Relaxed structures: PtPd2Au

Biaxial strain was applied to PtPd2Au in the (001) plane. Positive strain is tensile. The atoms and the rest of the lattice relaxed, so that the only stress is the imposed one.

PtPd2Au (P4/mmm), relaxed in r2SCAN (our DFT code):
{"group": "P4/mmm", "cell": {"a": 2.81, "c": 7.903}, "sites": [["Au", "1d", 0.5, 0.5, 0.5], ["Pd", "2g", 0, 0, 0.2431], ["Pt", "1c", 0.5, 0.5, 0]]}

PtPd2Au (P4/mmm), relaxed in LDA (our DFT code):
{"group": "P4/mmm", "cell": {"a": 2.763, "c": 7.779}, "sites": [["Au", "1d", 0.5, 0.5, 0.5], ["Pd", "2g", 0, 0, 0.2439], ["Pt", "1c", 0.5, 0.5, 0]]}

PtPd2Au (P4/mmm), relaxed in rMS-RPBEl (VASP):
{"group": "P4/mmm", "cell": {"a": 2.792, "c": 7.874}, "sites": [["Au", "1d", 0.5, 0.5, 0.5], ["Pd", "2g", 0, 0, 0.2427], ["Pt", "1c", 0.5, 0.5, 0]]}

PtPd2Au (P4/mmm), relaxed in r2SCAN+SOC (our DFT code):
{"group": "P4/mmm", "cell": {"a": 2.809, "c": 7.89}, "sites": [["Au", "1d", 0.5, 0.5, 0.5], ["Pd", "2g", 0, 0, 0.2434], ["Pt", "1c", 0.5, 0.5, 0]]}

PtPd2Au (P4/mmm), relaxed in HSE06 (our DFT code):
{"group": "P4/mmm", "cell": {"a": 2.833, "c": 7.751}, "sites": [["Au", "1d", 0.5, 0.5, 0.5], ["Pd", "2g", 0, 0, 0.2424], ["Pt", "1c", 0.5, 0.5, 0]]}

PtPd2Au (P4/mmm), relaxed in HSE12s+SOC (our DFT code):
{"group": "P4/mmm", "cell": {"a": 2.828, "c": 7.752}, "sites": [["Au", "1d", 0.5, 0.5, 0.5], ["Pd", "2g", 0, 0, 0.2428], ["Pt", "1c", 0.5, 0.5, 0]]}

PtPd2Au (P4/mmm), +1% biaxial strain in the (001) plane, relaxed in r2SCAN (our DFT code):
{"group": "P4/mmm", "cell": {"a": 2.838, "c": 7.78}, "sites": [["Au", "1d", 0.5, 0.5, 0.5], ["Pd", "2g", 0, 0, 0.2431], ["Pt", "1c", 0.5, 0.5, 0]]}

PtPd2Au (P4/mmm), +1% biaxial strain in the (001) plane, relaxed in PBEsol (VASP):
{"group": "P4/mmm", "cell": {"a": 2.812, "c": 7.733}, "sites": [["Au", "1d", 0.5, 0.5, 0.5], ["Pd", "2g", 0, 0, 0.2435], ["Pt", "1c", 0.5, 0.5, 0]]}

PtPd2Au (P4/mmm), +1% biaxial strain in the (001) plane, relaxed in LDA (our DFT code):
{"group": "P4/mmm", "cell": {"a": 2.791, "c": 7.66}, "sites": [["Au", "1d", 0.5, 0.5, 0.5], ["Pd", "2g", 0, 0, 0.244], ["Pt", "1c", 0.5, 0.5, 0]]}

PtPd2Au (P4/mmm), +1% biaxial strain in the (001) plane, relaxed in rMS-RPBEl (VASP):
{"group": "P4/mmm", "cell": {"a": 2.82, "c": 7.751}, "sites": [["Au", "1d", 0.5, 0.5, 0.5], ["Pd", "2g", 0, 0, 0.2428], ["Pt", "1c", 0.5, 0.5, 0]]}

PtPd2Au (P4/mmm), +1% biaxial strain in the (001) plane, relaxed in r2SCAN+SOC (our DFT code):
{"group": "P4/mmm", "cell": {"a": 2.837, "c": 7.771}, "sites": [["Au", "1d", 0.5, 0.5, 0.5], ["Pd", "2g", 0, 0, 0.2434], ["Pt", "1c", 0.5, 0.5, 0]]}

PtPd2Au (P4/mmm), +1% biaxial strain in the (001) plane, relaxed in HSE06 (our DFT code):
{"group": "P4/mmm", "cell": {"a": 2.862, "c": 7.635}, "sites": [["Au", "1d", 0.5, 0.5, 0.5], ["Pd", "2g", 0, 0, 0.2423], ["Pt", "1c", 0.5, 0.5, 0]]}

PtPd2Au (P4/mmm), +1% biaxial strain in the (001) plane, relaxed in HSE12s+SOC (our DFT code):
{"group": "P4/mmm", "cell": {"a": 2.856, "c": 7.635}, "sites": [["Au", "1d", 0.5, 0.5, 0.5], ["Pd", "2g", 0, 0, 0.2425], ["Pt", "1c", 0.5, 0.5, 0]]}

PtPd2Au (P4/mmm), +2% biaxial strain in the (001) plane, relaxed in r2SCAN (our DFT code):
{"group": "P4/mmm", "cell": {"a": 2.866, "c": 7.658}, "sites": [["Au", "1d", 0.5, 0.5, 0.5], ["Pd", "2g", 0, 0, 0.2431], ["Pt", "1c", 0.5, 0.5, 0]]}

PtPd2Au (P4/mmm), +2% biaxial strain in the (001) plane, relaxed in PBEsol (VASP):
{"group": "P4/mmm", "cell": {"a": 2.839, "c": 7.612}, "sites": [["Au", "1d", 0.5, 0.5, 0.5], ["Pd", "2g", 0, 0, 0.2435], ["Pt", "1c", 0.5, 0.5, 0]]}

PtPd2Au (P4/mmm), +2% biaxial strain in the (001) plane, relaxed in LDA (our DFT code):
{"group": "P4/mmm", "cell": {"a": 2.819, "c": 7.54}, "sites": [["Au", "1d", 0.5, 0.5, 0.5], ["Pd", "2g", 0, 0, 0.2441], ["Pt", "1c", 0.5, 0.5, 0]]}

PtPd2Au (P4/mmm), +2% biaxial strain in the (001) plane, relaxed in rMS-RPBEl (VASP):
{"group": "P4/mmm", "cell": {"a": 2.848, "c": 7.63}, "sites": [["Au", "1d", 0.5, 0.5, 0.5], ["Pd", "2g", 0, 0, 0.2428], ["Pt", "1c", 0.5, 0.5, 0]]}

PtPd2Au (P4/mmm), +2% biaxial strain in the (001) plane, relaxed in r2SCAN+SOC (our DFT code):
{"group": "P4/mmm", "cell": {"a": 2.866, "c": 7.654}, "sites": [["Au", "1d", 0.5, 0.5, 0.5], ["Pd", "2g", 0, 0, 0.2434], ["Pt", "1c", 0.5, 0.5, 0]]}

PtPd2Au (P4/mmm), +2% biaxial strain in the (001) plane, relaxed in HSE06 (our DFT code):
{"group": "P4/mmm", "cell": {"a": 2.89, "c": 7.51}, "sites": [["Au", "1d", 0.5, 0.5, 0.5], ["Pd", "2g", 0, 0, 0.2418], ["Pt", "1c", 0.5, 0.5, 0]]}

PtPd2Au (P4/mmm), +2% biaxial strain in the (001) plane, relaxed in HSE12s+SOC (our DFT code):
{"group": "P4/mmm", "cell": {"a": 2.884, "c": 7.511}, "sites": [["Au", "1d", 0.5, 0.5, 0.5], ["Pd", "2g", 0, 0, 0.2421], ["Pt", "1c", 0.5, 0.5, 0]]}

PtPd2Au (P4/mmm), +3% biaxial strain in the (001) plane, relaxed in r2SCAN (our DFT code):
{"group": "P4/mmm", "cell": {"a": 2.894, "c": 7.537}, "sites": [["Au", "1d", 0.5, 0.5, 0.5], ["Pd", "2g", 0, 0, 0.2431], ["Pt", "1c", 0.5, 0.5, 0]]}

PtPd2Au (P4/mmm), +3% biaxial strain in the (001) plane, relaxed in PBEsol (VASP):
{"group": "P4/mmm", "cell": {"a": 2.867, "c": 7.491}, "sites": [["Au", "1d", 0.5, 0.5, 0.5], ["Pd", "2g", 0, 0, 0.2435], ["Pt", "1c", 0.5, 0.5, 0]]}

PtPd2Au (P4/mmm), +3% biaxial strain in the (001) plane, relaxed in LDA (our DFT code):
{"group": "P4/mmm", "cell": {"a": 2.846, "c": 7.421}, "sites": [["Au", "1d", 0.5, 0.5, 0.5], ["Pd", "2g", 0, 0, 0.2441], ["Pt", "1c", 0.5, 0.5, 0]]}

PtPd2Au (P4/mmm), +3% biaxial strain in the (001) plane, relaxed in rMS-RPBEl (VASP):
{"group": "P4/mmm", "cell": {"a": 2.876, "c": 7.514}, "sites": [["Au", "1d", 0.5, 0.5, 0.5], ["Pd", "2g", 0, 0, 0.2427], ["Pt", "1c", 0.5, 0.5, 0]]}

PtPd2Au (P4/mmm), +3% biaxial strain in the (001) plane, relaxed in r2SCAN+SOC (our DFT code):
{"group": "P4/mmm", "cell": {"a": 2.894, "c": 7.536}, "sites": [["Au", "1d", 0.5, 0.5, 0.5], ["Pd", "2g", 0, 0, 0.2434], ["Pt", "1c", 0.5, 0.5, 0]]}

PtPd2Au (P4/mmm), +3% biaxial strain in the (001) plane, relaxed in HSE06 (our DFT code):
{"group": "P4/mmm", "cell": {"a": 2.918, "c": 7.387}, "sites": [["Au", "1d", 0.5, 0.5, 0.5], ["Pd", "2g", 0, 0, 0.2416], ["Pt", "1c", 0.5, 0.5, 0]]}

PtPd2Au (P4/mmm), +3% biaxial strain in the (001) plane, relaxed in HSE12s+SOC (our DFT code):
{"group": "P4/mmm", "cell": {"a": 2.913, "c": 7.386}, "sites": [["Au", "1d", 0.5, 0.5, 0.5], ["Pd", "2g", 0, 0, 0.2417], ["Pt", "1c", 0.5, 0.5, 0]]}

PtPd2Au (P4/mmm), +3% biaxial strain in the (001) plane, other dimensions held, relaxed in r2SCAN (our DFT code):
{"group": "P4/mmm", "cell": {"a": 2.894, "c": 7.903}, "sites": [["Au", "1d", 0.5, 0.5, 0.5], ["Pd", "2g", 0, 0, 0.2411], ["Pt", "1c", 0.5, 0.5, 0]]}

PtPd2Au (P4/mmm), +3% biaxial strain in the (001) plane, other dimensions held, relaxed in PBEsol (VASP):
{"group": "P4/mmm", "cell": {"a": 2.867, "c": 7.852}, "sites": [["Au", "1d", 0.5, 0.5, 0.5], ["Pd", "2g", 0, 0, 0.2418], ["Pt", "1c", 0.5, 0.5, 0]]}

PtPd2Au (P4/mmm), +3% biaxial strain in the (001) plane, other dimensions held, relaxed in LDA (our DFT code):
{"group": "P4/mmm", "cell": {"a": 2.846, "c": 7.779}, "sites": [["Au", "1d", 0.5, 0.5, 0.5], ["Pd", "2g", 0, 0, 0.2424], ["Pt", "1c", 0.5, 0.5, 0]]}

PtPd2Au (P4/mmm), +3% biaxial strain in the (001) plane, other dimensions held, relaxed in rMS-RPBEl (VASP):
{"group": "P4/mmm", "cell": {"a": 2.876, "c": 7.873}, "sites": [["Au", "1d", 0.5, 0.5, 0.5], ["Pd", "2g", 0, 0, 0.2408], ["Pt", "1c", 0.5, 0.5, 0]]}

PtPd2Au (P4/mmm), +3% biaxial strain in the (001) plane, other dimensions held, relaxed in r2SCAN+SOC (our DFT code):
{"group": "P4/mmm", "cell": {"a": 2.894, "c": 7.891}, "sites": [["Au", "1d", 0.5, 0.5, 0.5], ["Pd", "2g", 0, 0, 0.2416], ["Pt", "1c", 0.5, 0.5, 0]]}

PtPd2Au (P4/mmm), +3% biaxial strain in the (001) plane, other dimensions held, relaxed in HSE06 (our DFT code):
{"group": "P4/mmm", "cell": {"a": 2.918, "c": 7.751}, "sites": [["Au", "1d", 0.5, 0.5, 0.5], ["Pd", "2g", 0, 0, 0.2397], ["Pt", "1c", 0.5, 0.5, 0]]}

PtPd2Au (P4/mmm), +3% biaxial strain in the (001) plane, other dimensions held, relaxed in HSE12s+SOC (our DFT code):
{"group": "P4/mmm", "cell": {"a": 2.913, "c": 7.751}, "sites": [["Au", "1d", 0.5, 0.5, 0.5], ["Pd", "2g", 0, 0, 0.2402], ["Pt", "1c", 0.5, 0.5, 0]]}
